Relaxed structures: Al2B3N5

Films of Al2B3N5 with (100) faces were cut to different thicknesses. Each has the bulk's composition, and bare surfaces. Indices refer to the conventional cell of the ordered crystal (C2). On the cubic axes of the simpler crystal in which B and Al aren't told apart, (100) is of the type {310}. The in-plane lattice was held at the bulk's, and all atoms relaxed.

Al2B3N5 (C2), relaxed in PBEsol (Quantum ESPRESSO):
{"group": "C2", "cell": {"a": 8.593, "b": 3.96, "c": 6.078, "beta": 133.18}, "sites": [["Al", "4c", 0.2023, 0.7011, 0.1113], ["B", "2b", 0, 0.6882, 0.5], ["B", "4c", 0.1073, 0.2029, 0.3095], ["N", "2a", 0, 0.0192, 0], ["N", "4c", 0.0677, 0.4498, 0.7616], ["N", "4c", 0.1867, 0.9175, 0.5671]]}

The (100) surface of Al2B3N5 (C2), 6.3 Å film, relaxed in PBEsol (Quantum ESPRESSO):
20
Lattice="3.9596 0 0 0 6.0784 0 0 0 18.6677" pbc="T T F"
N 2.486 5.154 6.763
Al 2.271 0.97 7.055
N 0.249 0.858 7.202
B 3.754 5.539 7.33
B 1.614 4.143 7.365
N 1.88 2.751 7.647
N 0.458 4.597 8.225
B 0.903 1.602 8.527
Al 3.165 3.396 8.886
N 2.028 0.699 9.022
N 0.049 2.043 9.646
Al 1.185 5.425 9.781
B 2.883 1.14 10.14
N 2.437 4.224 10.442
N 3.859 6.07 11.02
B 1.774 3.281 11.337
B 3.594 4.678 11.303
N 2.229 1.884 11.465
Al 0.291 1.772 11.612
N 0.507 3.667 11.905

The (100) surface of Al2B3N5 (C2), 9.4 Å film, relaxed in PBEsol (Quantum ESPRESSO):
30
Lattice="3.9596 0 0 0 6.0784 0 0 0 21.8006" pbc="T T F"
N 2.488 5.167 6.733
Al 2.301 0.953 7.099
N 0.28 0.845 7.308
B 1.642 4.109 7.318
B 3.764 5.518 7.311
N 1.947 2.725 7.632
N 0.445 4.512 8.119
B 1.012 1.617 8.606
Al 3.161 3.34 8.914
N 2.135 0.703 9.096
Al 1.135 5.357 9.636
N 0.226 2.144 9.797
B 3.045 1.082 10.304
N 2.14 3.981 10.352
B 1.186 2.841 10.9
N 3.798 5.88 10.9
N 2.14 1.701 11.449
B 3.045 4.6 11.497
N 0.226 3.538 12.003
Al 1.135 0.325 12.165
N 2.135 4.979 12.704
Al 3.161 2.342 12.887
B 1.012 4.065 13.195
N 0.445 1.17 13.682
N 1.947 2.957 14.169
B 3.764 0.164 14.49
B 1.642 1.573 14.483
N 0.28 4.837 14.493
Al 2.301 4.729 14.701
N 2.488 0.515 15.068

The (100) surface of Al2B3N5 (C2), 12.5 Å film, relaxed in PBEsol (Quantum ESPRESSO):
40
Lattice="3.9596 0 0 0 6.0784 0 0 0 24.9335" pbc="T T F"
N 2.507 5.162 6.727
Al 2.318 0.954 7.091
N 0.296 0.85 7.287
B 1.66 4.109 7.318
B 3.783 5.52 7.302
N 1.964 2.728 7.652
N 0.462 4.514 8.117
B 1.027 1.631 8.595
Al 3.168 3.365 8.94
N 2.148 0.697 9.066
Al 1.169 5.351 9.625
N 0.229 2.15 9.79
B 3.052 1.068 10.268
N 2.159 3.998 10.421
B 1.192 2.841 10.923
N 3.824 5.854 10.857
N 2.117 1.666 11.385
B 3.122 4.611 11.546
Al 1.129 0.292 12.14
N 0.29 3.545 12.082
Al 3.109 2.252 12.793
N 2.27 5.077 12.851
B 1.142 4.011 13.388
N 0.137 0.878 13.548
B 3.172 5.782 14.011
N 1.844 2.769 14.076
N 0.18 4.624 14.513
B 1.073 1.476 14.666
N 2.209 0.393 15.143
Al 3.148 3.271 15.309
N 0.169 1.847 15.868
Al 1.188 5.257 15.993
B 3.007 0.913 16.338
N 2.442 4.108 16.817
N 3.944 5.894 17.281
N 2.276 1.694 17.646
B 1.803 3.102 17.631
B 3.64 4.513 17.616
Al 0.338 1.59 17.843
N 0.528 3.461 18.206
